Trigonal BeCd2Zn5Se8 from first principles

BeCd2Zn5Se8 was derived from BeCd2Zn5Te8 (R3m; itself made from ZnTe by substitution) by replacing Te by Se.

Structure relaxed by HSE06 in our DFT code. Also run on that structure: the hybrid r2SCAN0+SOC (our DFT code). Relaxed separately: r2SCAN (our DFT code).

Computing times, on virtual CPUs of a shared AMD EPYC server
Method | k-points | One run
HSE06 (our DFT code) | 8×8×8 | 3.6 min on 16 CPUs
r2SCAN (our DFT code) | 8×8×8 | 2.4 min on 4 CPUs
OFR2 (VASP) | 8×8×8 | not given
r2SCAN0+SOC (our DFT code) | 4×4×4 | 8.6 min on 16 CPUs
One run is the wall time to compute the 16-atom cell from scratch, at fixed geometry with those k-points, plus any analysis of its bands, orbitals and charges, which differs between methods.

r2SCAN0 is a global hybrid on r2SCAN. r2SCAN0 typically makes a semiconductor's gap 0.7 eV too wide.

Trigonal, R3m (No. 160, hexagonal axes), with a = 4.051 Å, c = 80.267 Å
Be 3a (0, 0, 0.5627)
Zn 3a (0, 0, 0.0633), 3a (0, 0, 0.4374), 3a (0, 0, 0.1918), 3a (0, 0, 0.9347), 3a (0, 0, 0.3090)
Cd 3a (0, 0, 0.6854), 3a (0, 0, 0.8139)
Se 3a (0, 0, 0.0327), 3a (0, 0, 0.4068), 3a (0, 0, 0.7811), 3a (0, 0, 0.1612), 3a (0, 0, 0.5352), 3a (0, 0, 0.9040), 3a (0, 0, 0.2783), 3a (0, 0, 0.6526)

Be has 4 Se at 2.21 to 2.42 Å; Zn has 4 Se at 2.45 to 2.48 Å; Cd has 4 Se at 2.59 to 2.64 Å.

At 0 K, PBEsol in our DFT code finds no imaginary vibration at the zone centre.

Property | HSE06 | r2SCAN | r2SCAN0+SOC
Band gap (eV) | 1.93 | 1.46 | 2.76
Formation energy (eV/atom) | −0.809 | −0.794 | n/a
Volume per atom (Å³) | 23.77 | 23.48 | n/a
Harmonic-mean electron mass (m_e) | n/a | 0.133 | n/a
Harmonic-mean hole mass (m_e) | n/a | 0.41 | n/a

In HSE06 the gap is direct.